Relaxed structures from a DFT study of Cr on Hf's site in HfO2 (P42/nmc)

They can include metastable forms and reference structures, such as a clean host or a free molecule. Learned potentials proposed many of the starting structures, and made any amorphous part.

A periodic cell (CrHf47O96, charge +2), relaxed in r2SCAN:
144
Lattice="0 -7.1528 10.4038 7.1528 -10.7293 0 7.1528 10.7293 0" pbc="T T T"
O 8.057 -6.206 0.226
O 4.475 -2.734 0.246
O 4.463 4.528 0.227
O 8.046 7.992 0.245
O 4.509 -6.302 0.309
O 7.983 -2.643 0.31
O 11.684 -2.645 0.307
O 8.015 0.895 0.288
O 11.659 0.889 0.286
O 8.017 4.426 0.308
O 1.012 0.895 0.417
O 4.359 0.9 0.417
Hf 8.082 -7.953 1.243
Hf 4.439 2.778 1.238
Hf 4.491 -4.502 1.292
Hf 8.029 -4.443 1.268
Hf 11.64 -4.444 1.274
Hf 0.925 -0.977 1.254
Hf 4.436 -0.975 1.257
Hf 7.995 -0.868 1.34
Hf 11.669 -0.871 1.339
Hf 8.011 2.646 1.348
Hf 11.665 2.644 1.346
Hf 8.034 6.226 1.295
O 9.84 -7.774 2.227
O 2.68 -1.175 2.244
O 2.688 -4.453 2.326
O 6.267 -4.473 2.319
O 9.832 -4.493 2.301
O 9.834 -0.876 2.285
O 9.837 2.671 2.315
O 6.254 6.26 2.314
O 6.354 -8.222 2.353
O 6.163 -0.723 2.366
O 13.504 -0.738 2.366
O 6.166 2.525 2.355
O 4.498 -6.32 2.898
O 7.995 -6.231 2.854
O 0.844 -2.739 2.858
O 4.527 -2.728 2.855
O 8.024 -2.614 2.891
O 11.641 -2.619 2.89
O 8.056 0.901 2.902
O 11.613 0.892 2.9
O 8.026 4.416 2.898
O 4.522 4.517 2.857
O 8.401 -9.842 3.057
O 4.117 0.883 3.058
Hf 9.835 -6.213 3.8
Hf 2.685 -2.742 3.808
Hf 2.686 -6.295 3.936
Hf 6.263 -6.241 3.907
Hf 6.263 -2.704 3.902
Hf 9.831 -2.65 3.92
Hf 13.407 -2.704 3.895
Cr 2.683 0.89 3.918
Hf 9.835 0.895 3.864
Hf 6.259 4.487 3.901
Hf 6.219 -9.838 4.01
Hf 6.298 0.894 4.011
O 9.837 -8.394 4.774
O 2.679 -0.545 4.792
O 6.204 -7.977 4.948
O 2.683 -4.488 4.875
O 6.263 -4.472 4.943
O 9.835 -4.463 4.863
O 13.411 -4.473 4.938
O 6.316 -0.968 4.95
O 9.83 -0.856 4.925
O 9.84 2.639 4.938
O 6.216 -11.703 4.953
O 6.296 2.757 4.951
O 1.04 -2.612 5.442
O 4.333 -2.613 5.442
O 4.562 -9.841 5.474
O 8.185 -6.335 5.453
O 11.476 -6.336 5.453
O 4.405 -6.234 5.527
O 8.117 -2.712 5.506
O 11.556 -2.712 5.503
O 7.955 0.9 5.475
O 8.113 4.492 5.524
O 7.747 -9.834 5.584
O 4.767 0.887 5.583
Hf 4.452 -8.038 6.509
Hf 8.066 -4.511 6.491
Hf 11.604 -4.513 6.487
Hf 0.913 -4.423 6.497
Hf 4.451 -4.428 6.504
Hf 8.062 -0.911 6.493
Hf 11.612 -0.918 6.501
Hf 8.064 2.7 6.519
Hf 7.957 -11.612 6.55
Hf 7.957 -8.067 6.56
Hf 11.715 -8.069 6.552
Hf 4.562 -0.886 6.557
O 9.836 -11.599 7.407
O 9.837 -8.127 7.399
O 2.683 -8.039 7.521
O 6.269 -4.482 7.507
O 9.837 -4.547 7.507
O 13.403 -4.484 7.503
O 2.68 -4.388 7.491
O 9.835 -0.89 7.519
O 6.21 -11.648 7.566
O 6.212 -8.02 7.575
O 6.314 -0.927 7.564
O 6.3 2.702 7.576
O 8.018 -13.383 8.055
O 4.46 -9.836 8.066
O 8.015 -9.838 8.121
O 8.035 -6.302 8.088
O 11.636 -6.304 8.086
O 0.911 -6.228 8.148
O 4.453 -6.213 8.149
O 4.501 -2.656 8.057
O 8.074 -2.731 8.096
O 11.6 -2.721 8.094
O 4.504 0.877 8.12
O 8.056 0.892 8.066
Hf 2.682 -2.641 9.043
Hf 6.235 -13.42 9.099
Hf 2.682 -9.888 9.075
Hf 6.222 -9.833 9.133
Hf 9.837 -9.795 9.066
Hf 6.253 -6.254 9.115
Hf 13.414 -6.257 9.113
Hf 9.836 -6.246 9.1
Hf 6.286 -2.689 9.099
Hf 9.837 -2.721 9.125
Hf 6.297 0.892 9.133
Hf 2.682 -6.27 9.164
O 6.319 -15.204 10.133
O 6.247 -11.634 10.131
O 9.834 -11.571 10.07
O 2.684 -8.096 10.094
O 9.836 -8.038 10.075
O 6.2 -4.471 10.134
O 9.841 -4.496 10.129
O 2.685 -4.419 10.067
O 6.276 -0.906 10.132
O 9.836 -0.943 10.13
O 6.188 -8.035 10.152
O 13.486 -8.04 10.151

A periodic cell (CrHf47O96, atomic moments summing to 1.8 μB), relaxed in r2SCAN:
144
Lattice="0 -7.1528 10.4038 7.1528 -10.7293 0 7.1528 10.7293 0" pbc="T T T"
O 4.49 -6.278 0.299
O 8.043 -6.242 0.272
O 4.478 -2.702 0.275
O 8.026 -2.667 0.305
O 11.638 -2.666 0.305
O 0.931 0.894 0.325
O 4.436 0.894 0.326
O 8.032 0.893 0.288
O 11.64 0.892 0.288
O 4.467 4.487 0.273
O 8.035 4.45 0.3
O 8.048 8.028 0.275
Hf 8.074 -8.019 1.28
Hf 4.477 -4.482 1.297
Hf 8.042 -4.465 1.293
Hf 11.621 -4.464 1.296
Hf 0.918 -0.918 1.279
Hf 4.444 -0.92 1.285
Hf 8.022 -0.877 1.323
Hf 11.639 -0.874 1.323
Hf 4.447 2.709 1.278
Hf 8.032 2.658 1.325
Hf 11.647 2.661 1.322
Hf 8.051 6.247 1.3
O 6.311 -8.158 2.315
O 9.837 -7.83 2.252
O 2.691 -4.491 2.305
O 6.261 -4.472 2.312
O 9.828 -4.452 2.301
O 2.679 -1.112 2.255
O 9.832 -0.873 2.293
O 6.207 -0.785 2.321
O 13.462 -0.812 2.323
O 6.209 2.598 2.32
O 9.84 2.662 2.296
O 6.258 6.257 2.302
O 4.495 -6.305 2.889
O 8.016 -6.235 2.893
O 0.865 -2.729 2.893
O 4.503 -2.71 2.891
O 8.024 -2.635 2.891
O 11.631 -2.648 2.887
O 8.04 0.905 2.904
O 11.631 0.884 2.904
O 8.041 4.437 2.885
O 4.501 4.512 2.895
O 8.252 -9.839 2.962
O 4.263 0.894 2.964
Hf 6.316 -9.836 3.92
Hf 9.839 -6.328 3.88
Hf 2.693 -6.245 3.909
Hf 6.258 -6.246 3.908
Hf 6.261 -2.699 3.908
Hf 9.826 -2.699 3.909
Hf 13.4 -2.697 3.892
Hf 2.68 -2.618 3.879
Cr 2.679 0.891 3.909
Hf 6.2 0.892 3.921
Hf 9.835 0.894 3.883
Hf 6.272 4.484 3.892
O 9.838 -8.247 4.844
O 2.688 -0.699 4.845
O 6.225 -11.669 4.907
O 6.219 -8.012 4.906
O 2.697 -4.453 4.881
O 6.262 -4.473 4.932
O 9.823 -4.491 4.882
O 13.413 -4.471 4.923
O 6.304 -0.933 4.907
O 9.83 -0.89 4.905
O 6.295 2.727 4.907
O 9.844 2.677 4.904
O 4.498 -9.841 5.49
O 7.838 -9.839 5.541
O 8.117 -6.308 5.484
O 11.538 -6.301 5.485
O 4.439 -6.239 5.5
O 8.083 -2.704 5.498
O 11.583 -2.706 5.493
O 0.982 -2.642 5.479
O 4.405 -2.639 5.478
O 4.691 0.893 5.544
O 8.023 0.899 5.489
O 8.09 4.494 5.494
Hf 8.015 -11.607 6.516
Hf 8.019 -8.075 6.52
Hf 11.656 -8.069 6.515
Hf 4.465 -8.047 6.485
Hf 8.063 -4.496 6.494
Hf 11.613 -4.495 6.492
Hf 0.906 -4.444 6.494
Hf 4.457 -4.445 6.496
Hf 4.5 -0.873 6.519
Hf 8.053 -0.895 6.482
Hf 11.619 -0.902 6.484
Hf 8.053 2.69 6.485
O 6.239 -11.642 7.522
O 9.834 -11.614 7.474
O 9.837 -8.069 7.476
O 2.683 -8.039 7.499
O 6.243 -8.037 7.523
O 6.262 -4.472 7.499
O 9.838 -4.501 7.51
O 13.41 -4.471 7.496
O 2.681 -4.447 7.501
O 6.278 -0.909 7.521
O 9.837 -0.894 7.505
O 6.278 2.697 7.524
O 8.039 -13.406 8.083
O 4.468 -9.837 8.084
O 8.039 -9.838 8.11
O 8.044 -6.271 8.094
O 11.631 -6.269 8.093
O 0.901 -6.239 8.104
O 4.465 -6.241 8.106
O 4.477 -2.676 8.083
O 8.06 -2.706 8.096
O 11.612 -2.707 8.095
O 4.48 0.893 8.111
O 8.051 0.892 8.084
Hf 6.249 -13.417 9.099
Hf 2.682 -9.857 9.084
Hf 6.242 -9.832 9.114
Hf 9.837 -9.817 9.104
Hf 2.683 -6.266 9.107
Hf 6.255 -6.258 9.101
Hf 9.838 -6.255 9.098
Hf 13.417 -6.261 9.102
Hf 2.682 -2.669 9.082
Hf 6.27 -2.687 9.098
Hf 9.834 -2.699 9.11
Hf 6.277 0.892 9.115
O 6.28 -15.204 10.109
O 6.254 -11.627 10.113
O 9.831 -11.608 10.094
O 2.687 -8.063 10.091
O 6.234 -8.044 10.12
O 9.835 -8.037 10.1
O 13.442 -8.046 10.12
O 2.679 -4.459 10.086
O 6.235 -4.473 10.112
O 9.839 -4.483 10.113
O 6.264 -0.899 10.112
O 9.839 -0.911 10.11

A periodic cell (CrHf47O96, charge -2, atomic moments summing to 3.5 μB), relaxed in r2SCAN:
144
Lattice="0 -7.1528 10.4038 7.1528 -10.7293 0 7.1528 10.7293 0" pbc="T T T"
O 4.466 0.885 0.173
O 4.455 -6.253 0.285
O 8.029 -6.287 0.298
O 4.492 -2.677 0.266
O 8.064 -2.703 0.292
O 11.601 -2.698 0.287
O 0.869 0.882 0.268
O 8.074 0.884 0.284
O 11.574 0.899 0.297
O 4.493 4.446 0.265
O 8.043 4.486 0.277
O 8.014 8.068 0.287
Hf 8.121 -8.082 1.317
Hf 8.075 -4.496 1.304
Hf 11.653 -4.504 1.286
Hf 4.499 -4.448 1.291
Hf 0.976 -0.874 1.325
Hf 4.506 -0.851 1.273
Hf 8.084 -0.904 1.292
Hf 11.648 -0.892 1.305
Hf 4.503 2.621 1.275
Hf 8.075 2.686 1.271
Hf 11.653 2.685 1.308
Hf 8.069 6.276 1.29
O 9.898 -7.839 2.236
O 2.75 -1.127 2.234
O 6.31 -8.1 2.282
O 2.702 -4.508 2.275
O 6.282 -4.518 2.284
O 9.866 -4.474 2.293
O 6.283 -1.011 2.277
O 9.848 -0.888 2.298
O 13.464 -0.865 2.278
O 9.842 2.635 2.279
O 6.286 2.749 2.28
O 6.285 6.282 2.28
O 4.553 0.879 2.696
O 8.187 -9.846 2.88
O 4.474 -6.306 2.868
O 8.043 -6.25 2.92
O 4.511 -2.792 2.895
O 0.894 -2.708 2.914
O 8.074 -2.734 2.887
O 11.634 -2.667 2.88
O 8.012 0.864 2.87
O 11.643 0.874 2.907
O 4.522 4.542 2.887
O 8.069 4.485 2.874
Hf 6.374 -9.843 3.829
Hf 9.884 -6.321 3.846
Hf 6.213 0.894 3.83
Hf 6.262 -6.259 3.908
Hf 2.704 -6.211 3.883
Hf 6.295 -2.673 3.884
Hf 9.863 -2.739 3.893
Hf 13.426 -2.687 3.902
Hf 2.728 -2.615 3.863
Hf 9.843 0.883 3.9
Hf 6.298 4.46 3.886
Cr 2.739 0.903 4.093
O 6.026 -11.614 4.847
O 5.999 -8.074 4.833
O 6.125 -4.462 4.881
O 9.699 -4.539 4.897
O 13.305 -4.479 4.885
O 2.548 -4.417 4.886
O 9.715 -0.951 4.87
O 6.202 -0.871 4.87
O 6.223 2.654 4.87
O 9.715 2.721 4.857
O 9.668 -7.964 4.989
O 2.527 -0.955 4.983
O 4.385 0.903 5.436
O 7.805 -13.391 5.534
O 4.191 -9.847 5.54
O 7.765 -6.281 5.541
O 11.589 -6.287 5.482
O 4.328 -6.222 5.471
O 4.404 -2.652 5.48
O 7.927 -2.709 5.492
O 11.479 -2.731 5.497
O 8.044 0.884 5.495
O 7.936 4.487 5.486
O 7.723 -9.832 5.562
Hf 4.461 -8.044 6.443
Hf 8.055 -11.608 6.507
Hf 8.072 -8.059 6.51
Hf 11.594 -8.058 6.488
Hf 0.872 -4.454 6.479
Hf 8.037 -4.495 6.488
Hf 11.617 -4.505 6.5
Hf 4.465 -4.443 6.476
Hf 4.434 -0.871 6.479
Hf 8.04 -0.905 6.468
Hf 11.609 -0.909 6.461
Hf 8.038 2.677 6.458
O 6.226 -11.635 7.494
O 9.824 -11.615 7.545
O 9.836 -8.079 7.548
O 2.659 -8.027 7.483
O 6.228 -8.038 7.485
O 2.656 -4.477 7.482
O 6.239 -4.473 7.494
O 9.819 -4.501 7.492
O 13.393 -4.478 7.502
O 6.236 -0.914 7.471
O 9.813 -0.928 7.496
O 6.238 2.656 7.472
O 4.464 -6.247 8.033
O 8.044 -13.417 8.104
O 4.456 -9.835 8.083
O 8.046 -9.837 8.107
O 0.869 -6.266 8.075
O 8.057 -6.278 8.091
O 11.614 -6.269 8.087
O 4.451 -2.71 8.077
O 8.038 -2.707 8.086
O 11.611 -2.707 8.09
O 4.463 0.869 8.072
O 8.04 0.887 8.089
Hf 2.68 -6.271 9.035
Hf 6.243 -6.275 9.048
Hf 6.244 -13.417 9.097
Hf 9.837 -9.854 9.124
Hf 2.676 -9.824 9.082
Hf 6.237 -9.841 9.085
Hf 9.834 -6.26 9.122
Hf 13.405 -6.258 9.094
Hf 2.677 -2.705 9.107
Hf 6.246 -2.694 9.081
Hf 9.824 -2.664 9.088
Hf 6.252 0.899 9.087
O 6.204 -15.208 10.092
O 9.83 -11.657 10.117
O 6.255 -11.626 10.092
O 9.829 -8.059 10.117
O 2.666 -8.036 10.079
O 6.274 -8.044 10.083
O 13.33 -8.045 10.077
O 2.667 -4.502 10.083
O 6.285 -4.493 10.081
O 9.805 -4.456 10.087
O 6.242 -0.898 10.078
O 9.818 -0.872 10.09

A periodic cell (CrHf47O96, charge -4, atomic moments summing to 1.8 μB), relaxed in r2SCAN:
144
Lattice="0 -7.1528 10.4038 7.1528 -10.7293 0 7.1528 10.7293 0" pbc="T T T"
O 0.88 0.856 0.168
O 4.473 0.859 0.171
O 8.041 -6.297 0.329
O 4.505 -6.216 0.308
O 4.566 -2.659 0.303
O 8.093 -2.688 0.342
O 11.58 -2.694 0.335
O 11.529 0.926 0.342
O 4.457 4.433 0.346
O 8.001 4.509 0.309
O 7.945 8.069 0.295
O 8.146 0.916 0.356
Hf 8.067 -8.155 1.302
Hf 8.043 -4.506 1.342
Hf 4.489 -4.43 1.322
Hf 11.588 -0.876 1.331
Hf 0.904 -0.845 1.313
Hf 4.459 -0.842 1.32
Hf 4.445 2.575 1.31
Hf 8.065 2.724 1.328
Hf 11.607 2.725 1.329
Hf 8.037 6.298 1.315
Hf 11.626 -4.504 1.351
Hf 8.076 -0.884 1.357
O 9.829 -7.801 2.239
O 2.68 -1.137 2.214
O 6.264 -7.959 2.289
O 6.254 -4.454 2.301
O 2.683 -4.412 2.293
O 6.263 -0.961 2.303
O 13.398 -0.967 2.283
O 9.835 2.703 2.32
O 6.253 2.767 2.292
O 6.269 6.265 2.306
O 9.831 -4.495 2.351
O 9.844 -0.88 2.377
O 7.979 -9.843 2.682
O 4.528 0.895 2.681
O 4.441 -6.207 2.894
O 0.85 -2.715 2.917
O 4.507 -2.724 2.949
O 8.074 -2.708 2.935
O 11.59 -2.739 2.927
O 8.04 0.887 2.918
O 11.629 0.91 2.906
O 8.084 4.523 2.889
O 8.005 -6.164 2.955
O 4.515 4.562 2.955
Hf 6.323 -9.838 3.808
Hf 9.839 -6.292 3.802
Hf 2.672 -2.617 3.805
Hf 6.183 0.914 3.805
Hf 6.225 -6.27 3.944
Hf 2.687 -6.182 3.948
Hf 13.381 -2.657 3.932
Hf 6.306 4.47 3.935
Hf 9.835 -2.765 3.977
Hf 6.285 -2.652 3.962
Hf 9.835 0.872 3.996
O 5.955 -11.582 4.819
O 5.996 -8.097 4.835
O 6.577 2.652 4.811
O 6.239 -4.465 4.911
O 13.435 -4.452 4.914
O 2.684 -4.337 4.925
O 9.826 -0.982 4.917
O 6.451 -0.824 4.874
O 9.824 2.757 4.88
O 9.815 -4.597 4.974
O 2.719 -1.027 5.022
Cr 9.819 -9.804 5.053
O 9.821 -7.847 5.069
O 7.841 -9.856 5.423
O 4.655 0.974 5.41
O 7.877 -13.304 5.526
O 4.423 -6.192 5.49
O 11.575 -2.76 5.542
O 8.053 -2.743 5.543
O 8.099 4.56 5.49
O 4.223 -9.837 5.594
O 7.806 -6.34 5.573
O 11.844 -6.328 5.556
O 4.67 -2.597 5.584
O 8.291 0.883 5.598
Hf 4.501 -8.019 6.461
Hf 8.046 -4.564 6.523
Hf 11.639 -4.551 6.529
Hf 0.886 -4.367 6.478
Hf 4.491 -4.387 6.514
Hf 8.021 -0.911 6.506
Hf 11.662 -0.912 6.492
Hf 4.362 -0.77 6.514
Hf 8.031 2.718 6.451
Hf 8.237 -11.556 6.594
Hf 8.193 -8.126 6.564
Hf 11.462 -8.074 6.609
O 6.322 -11.589 7.474
O 2.694 -8.055 7.498
O 6.302 -8.115 7.494
O 2.67 -4.553 7.49
O 6.269 -4.488 7.52
O 13.429 -4.474 7.522
O 9.846 -4.415 7.534
O 9.837 -0.915 7.525
O 6.201 -0.849 7.516
O 6.224 2.646 7.466
O 9.91 -11.839 7.731
O 9.81 -7.846 7.77
O 0.877 -6.334 8.04
O 4.504 -6.314 8.041
O 8.07 -13.49 8.136
O 4.489 -9.868 8.131
O 8.125 -9.867 8.132
O 11.618 -6.186 8.144
O 8.023 -2.633 8.13
O 11.661 -2.639 8.126
O 4.413 0.925 8.119
O 8.034 0.882 8.126
O 8.055 -6.145 8.164
O 4.477 -2.882 8.193
Hf 2.688 -6.304 9.008
Hf 6.285 -13.42 9.127
Hf 2.683 -9.828 9.058
Hf 6.268 -9.826 9.103
Hf 6.252 -6.257 9.072
Hf 13.437 -6.266 9.062
Hf 6.255 -2.7 9.14
Hf 9.844 -2.626 9.071
Hf 6.258 0.894 9.104
Hf 9.848 -9.85 9.246
Hf 9.83 -6.23 9.217
Hf 2.701 -2.719 9.194
O 6.233 -15.228 10.105
O 6.323 -11.622 10.099
O 2.682 -8.065 10.082
O 6.364 -8.023 10.099
O 13.299 -8.024 10.08
O 2.672 -4.564 10.113
O 6.29 -4.502 10.124
O 9.826 -4.372 10.137
O 6.186 -0.895 10.111
O 9.827 -0.85 10.123
O 9.831 -11.656 10.214
O 9.844 -8.054 10.228

A periodic cell (CrHf47O96, charge -3, atomic moments summing to 2.8 μB), relaxed in r2SCAN:
144
Lattice="0 -7.1528 10.4038 7.1528 -10.7293 0 7.1528 10.7293 0" pbc="T T T"
O 0.859 0.842 0.225
O 4.451 0.856 0.22
O 8.025 -6.316 0.28
O 4.547 -6.243 0.293
O 4.522 -2.664 0.275
O 8.12 -2.662 0.292
O 11.529 -2.72 0.325
O 8.098 0.923 0.281
O 11.626 0.889 0.3
O 8.038 4.481 0.282
O 7.999 7.963 0.271
O 4.4 4.397 0.352
Hf 7.996 -8.123 1.275
Hf 8.041 -4.486 1.284
Hf 11.595 -4.514 1.323
Hf 4.446 -4.44 1.288
Hf 0.87 -0.94 1.282
Hf 8.073 -0.866 1.297
Hf 11.593 -0.904 1.293
Hf 8.049 2.703 1.317
Hf 11.597 2.688 1.294
Hf 4.458 -0.871 1.35
Hf 4.452 2.578 1.353
Hf 8.048 6.23 1.361
O 13.371 -1.188 2.204
O 2.659 -1.109 2.229
O 9.774 -8.053 2.337
O 6.24 -8.039 2.312
O 2.696 -4.563 2.288
O 9.827 -4.567 2.317
O 6.218 -4.417 2.256
O 6.286 -1.071 2.253
O 9.841 -0.943 2.325
O 9.839 2.554 2.268
O 6.263 2.723 2.274
O 6.245 6.127 2.289
O 7.902 -10.056 2.735
O 4.576 0.841 2.749
O 7.962 -6.116 2.803
O 4.456 -6.284 2.89
O 0.896 -2.787 2.921
O 8.089 -2.796 2.908
O 11.593 -2.836 2.92
O 4.445 -2.695 2.93
O 8.029 0.837 2.879
O 11.669 0.834 2.885
O 8.091 4.447 2.892
O 4.434 4.391 2.99
Hf 9.698 -6.334 3.837
Hf 6.276 -9.683 3.912
Cr 9.23 -9.25 3.93
Hf 6.248 -6.222 3.868
Hf 9.841 -2.762 3.938
Hf 6.266 -2.662 3.858
Hf 13.39 -2.599 3.887
Hf 2.665 -2.428 3.927
Hf 6.218 0.927 3.881
Hf 9.844 0.913 3.918
Hf 6.253 4.514 3.904
Hf 2.696 -6.093 3.956
O 6.096 -11.532 4.808
O 6.5 -0.876 4.835
O 6.579 2.704 4.814
O 9.848 2.762 4.842
O 5.991 -7.945 4.92
O 9.929 -4.587 4.945
O 6.203 -4.455 4.875
O 13.514 -4.403 4.887
O 2.685 -4.261 4.909
O 9.875 -0.943 4.881
O 10.073 -7.918 5.124
O 2.735 -0.805 5.085
O 7.986 -13.251 5.493
O 4.343 -9.784 5.522
O 7.943 -9.761 5.488
O 7.993 -6.23 5.453
O 4.322 -6.134 5.525
O 8.147 -2.738 5.511
O 11.662 -2.695 5.503
O 4.623 -2.558 5.51
O 8.275 0.91 5.528
O 8.187 4.596 5.495
O 12.023 -6.265 5.606
O 4.854 0.959 5.572
Hf 11.687 -0.861 6.445
Hf 8.108 2.76 6.402
Hf 4.489 -7.96 6.474
Hf 8.152 -7.982 6.502
Hf 8.142 -4.472 6.532
Hf 11.73 -4.475 6.491
Hf 0.954 -4.342 6.46
Hf 4.522 -4.344 6.484
Hf 8.106 -0.876 6.454
Hf 4.487 -0.777 6.495
Hf 8.199 -11.528 6.554
Hf 11.659 -8.028 6.571
O 6.319 -11.544 7.437
O 2.698 -8.03 7.502
O 6.32 -8.006 7.47
O 6.313 -4.475 7.481
O 9.931 -4.462 7.516
O 2.728 -4.394 7.51
O 13.496 -4.397 7.516
O 6.309 -0.907 7.485
O 9.901 -0.927 7.499
O 6.375 2.704 7.493
O 9.935 -11.553 7.618
O 9.878 -8.024 7.609
O 8.124 -13.334 8.088
O 4.517 -9.808 8.091
O 8.116 -9.817 8.094
O 4.51 -6.268 8.073
O 11.681 -6.254 8.123
O 0.951 -6.206 8.058
O 8.12 -6.224 8.075
O 4.518 -2.721 8.133
O 8.107 -2.725 8.103
O 11.707 -2.656 8.103
O 8.101 0.809 8.09
O 4.52 0.944 8.126
Hf 6.339 -13.435 9.107
Hf 2.736 -9.85 9.067
Hf 6.306 -9.823 9.073
Hf 2.722 -6.306 9.071
Hf 6.3 -6.262 9.062
Hf 13.505 -6.306 9.076
Hf 9.903 -6.244 9.134
Hf 6.322 -2.702 9.099
Hf 9.923 -2.655 9.066
Hf 6.341 0.841 9.084
Hf 9.882 -9.854 9.181
Hf 2.745 -2.746 9.155
O 6.282 -15.235 10.099
O 9.805 -11.673 10.149
O 6.356 -11.609 10.057
O 2.642 -8.078 10.081
O 13.391 -8.087 10.065
O 6.346 -8.024 10.073
O 9.864 -8.02 10.147
O 2.652 -4.539 10.131
O 6.273 -4.492 10.092
O 9.903 -4.426 10.101
O 6.16 -0.931 10.089
O 9.905 -0.891 10.101

A periodic cell (CrHf47O96, charge -1, atomic moments summing to 2.7 μB), relaxed in r2SCAN:
144
Lattice="0 -7.1528 10.4038 7.1528 -10.7293 0 7.1528 10.7293 0" pbc="T T T"
O 4.463 -6.263 0.308
O 8.035 -6.262 0.279
O 4.482 -2.68 0.281
O 8.037 -2.684 0.308
O 11.641 -2.681 0.309
O 0.902 0.898 0.283
O 4.467 0.89 0.282
O 8.048 0.89 0.302
O 11.624 0.89 0.302
O 4.487 4.468 0.281
O 8.047 4.464 0.309
O 8.034 8.05 0.284
Hf 8.097 -8.057 1.301
Hf 4.482 -4.456 1.298
Hf 8.034 -4.489 1.3
Hf 11.634 -4.487 1.301
Hf 0.945 -0.882 1.294
Hf 4.419 -0.886 1.298
Hf 8.022 -0.889 1.323
Hf 11.648 -0.887 1.327
Hf 4.418 2.67 1.294
Hf 8.024 2.671 1.325
Hf 11.648 2.673 1.323
Hf 8.038 6.272 1.298
O 9.837 -7.723 2.22
O 2.681 -1.218 2.22
O 6.32 -8.104 2.307
O 2.683 -4.552 2.294
O 6.259 -4.473 2.302
O 9.835 -4.39 2.298
O 6.198 -0.84 2.306
O 9.834 -0.846 2.302
O 13.474 -0.837 2.307
O 6.196 2.624 2.305
O 9.836 2.631 2.299
O 6.259 6.257 2.303
O 8.253 -9.833 2.911
O 4.494 -6.333 2.899
O 8.02 -6.17 2.907
O 0.866 -2.776 2.907
O 4.499 -2.773 2.904
O 8.024 -2.612 2.903
O 11.647 -2.612 2.905
O 4.263 0.891 2.909
O 7.999 0.893 2.919
O 11.671 0.891 2.919
O 8.024 4.397 2.899
O 4.498 4.563 2.91
Hf 6.407 -9.837 3.821
Hf 6.108 0.894 3.818
Hf 2.683 -6.268 3.871
Hf 6.267 -6.266 3.932
Hf 9.834 -6.255 3.864
Hf 2.683 -2.687 3.862
Hf 6.247 -2.675 3.933
Hf 9.835 -2.677 3.877
Hf 13.425 -2.679 3.934
Hf 9.835 0.892 3.895
Hf 6.249 4.464 3.931
Cr 2.681 0.893 4.245
O 6.328 -11.584 4.904
O 6.32 -8.089 4.905
O 9.833 -7.975 4.894
O 2.684 -4.505 4.904
O 6.259 -4.47 4.91
O 13.416 -4.473 4.912
O 9.836 -4.438 4.914
O 2.68 -0.966 4.892
O 6.195 -0.852 4.904
O 9.838 -0.914 4.905
O 6.194 2.639 4.904
O 9.841 2.698 4.899
O 4.421 -9.839 5.508
O 8.177 -9.836 5.504
O 4.522 -6.279 5.49
O 8.02 -6.235 5.507
O 11.654 -6.235 5.51
O 0.866 -2.708 5.502
O 4.497 -2.705 5.499
O 8.002 -2.661 5.499
O 11.672 -2.663 5.501
O 4.338 0.892 5.504
O 8.104 0.893 5.51
O 8.002 4.447 5.49
Hf 8.057 -11.648 6.486
Hf 4.476 -8.07 6.494
Hf 8.065 -8.025 6.489
Hf 11.611 -8.028 6.488
Hf 0.887 -4.494 6.497
Hf 4.479 -4.492 6.496
Hf 8.052 -4.447 6.504
Hf 11.621 -4.449 6.508
Hf 4.461 -0.919 6.488
Hf 8.052 -0.873 6.504
Hf 11.62 -0.873 6.505
Hf 8.046 2.661 6.498
O 9.835 -11.658 7.514
O 6.264 -11.625 7.501
O 6.269 -8.057 7.5
O 2.684 -8.03 7.501
O 9.837 -8.034 7.519
O 2.684 -4.497 7.494
O 6.265 -4.462 7.51
O 9.836 -4.462 7.514
O 13.408 -4.461 7.514
O 6.256 -0.896 7.499
O 9.837 -0.876 7.513
O 6.25 2.673 7.499
O 8.05 -13.424 8.092
O 4.475 -9.827 8.098
O 8.059 -9.843 8.101
O 0.882 -6.253 8.089
O 4.485 -6.254 8.088
O 8.052 -6.26 8.101
O 11.62 -6.257 8.103
O 4.472 -2.693 8.091
O 8.055 -2.683 8.105
O 11.616 -2.684 8.107
O 4.461 0.885 8.101
O 8.042 0.902 8.1
Hf 6.261 -13.42 9.103
Hf 2.682 -9.842 9.101
Hf 6.272 -9.832 9.107
Hf 9.836 -9.832 9.114
Hf 2.684 -6.255 9.065
Hf 6.269 -6.262 9.107
Hf 9.835 -6.269 9.117
Hf 13.402 -6.257 9.108
Hf 2.686 -2.671 9.092
Hf 6.262 -2.692 9.104
Hf 9.835 -2.695 9.127
Hf 6.245 0.901 9.11
O 6.236 -15.203 10.111
O 6.256 -11.627 10.107
O 9.841 -11.628 10.112
O 9.837 -8.055 10.121
O 2.679 -8.035 10.088
O 6.281 -8.046 10.105
O 13.397 -8.041 10.106
O 2.69 -4.48 10.086
O 6.279 -4.477 10.108
O 9.835 -4.479 10.117
O 6.263 -0.897 10.105
O 9.831 -0.887 10.109
